Monoclinic PbGe5 from first principles

This crystal was modelled from SnGe5 (P21/m; itself made from Ge by substitution) by replacing Sn by Pb.

VASP relaxed the cell in r2SCAN, with PBE PAW potentials (Ge_d, Pb_d), a 500 eV cutoff, Gaussian smearing of 0.1 eV. A copy was also relaxed with the machine-learned potential MACE-MPA-0.

Computing times, on virtual CPUs of a shared Intel Xeon server
Method | k-points | One run
r2SCAN (VASP) | 4×7×3 | not given
r2SCAN (GPAW) | 4×7×3 | 9.7 min on 8 CPUs
TM (VASP) | 4×7×3 | not given
HSE06 (VASP) | 2×4×2 | not given
MACE-MPA-0 | n/a | under 1 s on 1 CPU
One run is the wall time to compute the 12-atom cell from scratch, at fixed geometry with those k-points, plus any analysis of its bands, orbitals and charges, which differs between methods.

The density of states is a broadened average over interpolated bands, and can be 20% or more from the value at the Fermi level itself.

Method | Formation energy (eV/atom) | Volume per atom (Å³) | Bulk modulus (GPa) | Density of states within 0.4 eV of E_F (states/eV per atom)
r2SCAN | 0.123 | 25.61 | n/a | 0.08
MACE-MPA-0 | 0.124 | 26.01 | 54 | n/a

It has no band gap in r2SCAN.

At 0 K, MACE-MPA-0 finds no imaginary vibration in a supercell of 24 atoms. In r2SCAN it is unstable against its elements.

The crystal is monoclinic, P21/m (No. 11), with a = 7.262 Å, b = 4.155 Å, c = 10.186 Å, β = 90.3°. Its sites are Ge 2e (0.275, 1/4, 0.6105), 2e (0.421, 3/4, 0.2863), 2e (0.273, 1/4, 0.3701), 2e (0.913, 1/4, 0.0321), 2e (0.420, 3/4, 0.0418); Pb 2e (0.915, 1/4, 0.2978).